Relaxed structures: RhPtNi2

Films of RhPtNi2 with (100) faces were cut to different thicknesses. Each has the bulk's composition, and bare surfaces. The in-plane lattice was held at the bulk's, and all atoms relaxed.

RhPtNi2 (I-4m2), spin-polarized, relaxed in PBEsol (VASP):
{"group": "I-4m2", "cell": {"a": 3.649, "c": 7.462}, "sites": [["Ni", "2a", 0, 0, 0], ["Ni", "2d", 0, 0.5, 0.75], ["Pt", "2c", 0, 0.5, 0.25], ["Rh", "2b", 0, 0, 0.5]]}

The (100) surface of RhPtNi2 (I-4m2), 3.6 Å film, spin-polarized, relaxed in r2SCAN (VASP):
8
Lattice="7.5694 0 0 0 3.6793 0 0 0 14.8243" pbc="T T F"
Pt 1.903 0 6.43
Rh 7.505 1.84 6.484
Ni 5.677 0 6.716
Ni 3.839 1.84 6.694
Ni 0.054 0 8.13
Ni 1.892 1.84 8.108
Rh 3.72 0 8.341
Pt 5.688 1.84 8.394

The (100) surface of RhPtNi2 (I-4m2), 3.6 Å film, spin-polarized, relaxed in PBEsol (VASP):
8
Lattice="7.4617 0 0 0 3.6487 0 0 0 14.8243" pbc="T T F"
Pt 1.857 0 6.529
Rh 0.002 1.824 6.538
Ni 5.63 0 6.614
Ni 3.703 1.824 6.606
Ni 7.434 0 8.218
Ni 1.899 1.824 8.21
Rh 3.733 0 8.287
Pt 5.588 1.824 8.296

The (100) surface of RhPtNi2 (I-4m2), 5.5 Å film, spin-polarized, relaxed in r2SCAN (VASP):
12
Lattice="7.5694 0 0 0 3.6793 0 0 0 16.6487" pbc="T T F"
Pt 1.89 0 6.532
Rh 7.563 1.84 6.512
Ni 5.728 0 6.597
Ni 3.738 1.84 6.596
Ni 0.005 0 8.324
Rh 3.809 0 8.324
Ni 1.871 1.84 8.324
Pt 5.677 1.84 8.324
Pt 1.89 0 10.116
Ni 5.728 0 10.052
Ni 3.738 1.84 10.053
Rh 7.563 1.84 10.136

The (100) surface of RhPtNi2 (I-4m2), 5.5 Å film, spin-polarized, relaxed in PBEsol (VASP):
12
Lattice="7.4617 0 0 0 3.6487 0 0 0 16.6487" pbc="T T F"
Pt 1.859 0 6.541
Rh 0.005 1.824 6.529
Ni 5.639 0 6.594
Ni 3.69 1.824 6.594
Rh 3.746 0 8.324
Ni 7.456 0 8.324
Ni 1.854 1.824 8.324
Pt 5.597 1.824 8.324
Pt 1.859 0 10.107
Ni 5.639 0 10.054
Rh 0.005 1.824 10.12
Ni 3.69 1.824 10.055

The (100) surface of RhPtNi2 (I-4m2), 7.3 Å film, spin-polarized, relaxed in r2SCAN (VASP):
16
Lattice="7.5694 0 0 0 3.6793 0 0 0 18.473" pbc="T T F"
Pt 1.892 0 6.485
Rh 7.567 1.84 6.504
Ni 5.768 0 6.6
Ni 3.759 1.84 6.553
Rh 3.795 0 8.244
Ni 7.535 0 8.285
Ni 1.851 1.84 8.279
Pt 5.68 1.84 8.345
Pt 1.895 0 10.128
Ni 5.636 0 10.194
Rh 0.01 1.84 10.229
Ni 3.75 1.84 10.188
Ni 7.544 0 11.92
Ni 1.984 1.84 11.873
Rh 3.782 0 11.969
Pt 5.676 1.84 11.988

The (100) surface of RhPtNi2 (I-4m2), 7.3 Å film, spin-polarized, relaxed in PBEsol (VASP):
16
Lattice="7.4617 0 0 0 3.6487 0 0 0 18.473" pbc="T T F"
Pt 1.855 0 6.541
Ni 5.644 0 6.589
Rh 0.011 1.824 6.552
Ni 3.687 1.824 6.581
Rh 3.737 0 8.296
Ni 7.451 0 8.334
Ni 1.868 1.824 8.333
Pt 5.594 1.824 8.312
Ni 5.598 0 10.14
Ni 3.721 1.824 10.139
Pt 1.863 0 10.161
Rh 0.006 1.824 10.177
Rh 3.742 0 11.921
Ni 7.418 0 11.892
Ni 1.913 1.824 11.884
Pt 5.585 1.824 11.932
